Relaxed structures: Cs3H2F

In Cs3H2F, every Cs atom was replaced by Li or Na. Each began in the structure of Cs3H2F, and the atoms and the lattice relaxed within its symmetry.

Cs3H2F (Immm), relaxed in LDA (GPAW):
{"group": "Immm", "cell": {"a": 4.213, "b": 5.972, "c": 12.741}, "sites": [["Cs", "2a", 0, 0, 0], ["Cs", "4i", 0, 0, 0.3416], ["F", "2d", 0, 0.5, 0], ["H", "4j", 0, 0.5, 0.3317]]}

Cs3H2F (Immm), relaxed in r2SCAN+SOC (our DFT code):
{"group": "Immm", "cell": {"a": 4.388, "b": 6.224, "c": 13.259}, "sites": [["Cs", "2a", 0, 0, 0], ["Cs", "4i", 0, 0, 0.3428], ["F", "2d", 0, 0.5, 0], ["H", "4j", 0, 0.5, 0.3321]]}

Cs3H2F (Immm), relaxed in PBE0-1/3+SOC (our DFT code):
{"group": "Immm", "cell": {"a": 4.405, "b": 6.251, "c": 13.283}, "sites": [["Cs", "2a", 0, 0, 0], ["Cs", "4i", 0, 0, 0.3418], ["F", "2d", 0, 0.5, 0], ["H", "4j", 0, 0.5, 0.3328]]}

Li3H2F (Immm), relaxed in PBEsol (our DFT code):
{"group": "Immm", "cell": {"a": 2.827, "b": 4.005, "c": 8.512}, "sites": [["F", "2d", 0, 0.5, 0], ["H", "4j", 0, 0.5, 0.3323], ["Li", "2a", 0, 0, 0], ["Li", "4i", 0, 0, 0.3357]]}

Li3H2F (Immm), relaxed in HSE06 (our DFT code):
{"group": "Immm", "cell": {"a": 2.83, "b": 4.012, "c": 8.521}, "sites": [["F", "2d", 0, 0.5, 0], ["H", "4j", 0, 0.5, 0.3324], ["Li", "2a", 0, 0, 0], ["Li", "4i", 0, 0, 0.3361]]}

Li3H2F (Immm), relaxed in PBE0-1/3+SOC (our DFT code):
{"group": "Immm", "cell": {"a": 2.822, "b": 4.001, "c": 8.5}, "sites": [["F", "2d", 0, 0.5, 0], ["H", "4j", 0, 0.5, 0.3325], ["Li", "2a", 0, 0, 0], ["Li", "4i", 0, 0, 0.3364]]}

Na3H2F (Immm), relaxed in PBEsol (our DFT code):
{"group": "Immm", "cell": {"a": 3.347, "b": 4.717, "c": 10.052}, "sites": [["F", "2d", 0, 0.5, 0], ["H", "4j", 0, 0.5, 0.3336], ["Na", "2a", 0, 0, 0], ["Na", "4i", 0, 0, 0.3378]]}

Na3H2F (Immm), relaxed in LDA (GPAW):
{"group": "Immm", "cell": {"a": 3.267, "b": 4.604, "c": 9.813}, "sites": [["F", "2d", 0, 0.5, 0], ["H", "4j", 0, 0.5, 0.3335], ["Na", "2a", 0, 0, 0], ["Na", "4i", 0, 0, 0.3377]]}

Na3H2F (Immm), relaxed in r2SCAN+SOC (our DFT code):
{"group": "Immm", "cell": {"a": 3.336, "b": 4.704, "c": 10.023}, "sites": [["F", "2d", 0, 0.5, 0], ["H", "4j", 0, 0.5, 0.3338], ["Na", "2a", 0, 0, 0], ["Na", "4i", 0, 0, 0.3383]]}

Na3H2F (Immm), relaxed in HSE06 (our DFT code):
{"group": "Immm", "cell": {"a": 3.354, "b": 4.731, "c": 10.077}, "sites": [["F", "2d", 0, 0.5, 0], ["H", "4j", 0, 0.5, 0.3337], ["Na", "2a", 0, 0, 0], ["Na", "4i", 0, 0, 0.3379]]}

Na3H2F (Immm), relaxed in PBE0-1/3+SOC (our DFT code):
{"group": "Immm", "cell": {"a": 3.344, "b": 4.718, "c": 10.051}, "sites": [["F", "2d", 0, 0.5, 0], ["H", "4j", 0, 0.5, 0.3337], ["Na", "2a", 0, 0, 0], ["Na", "4i", 0, 0, 0.3383]]}
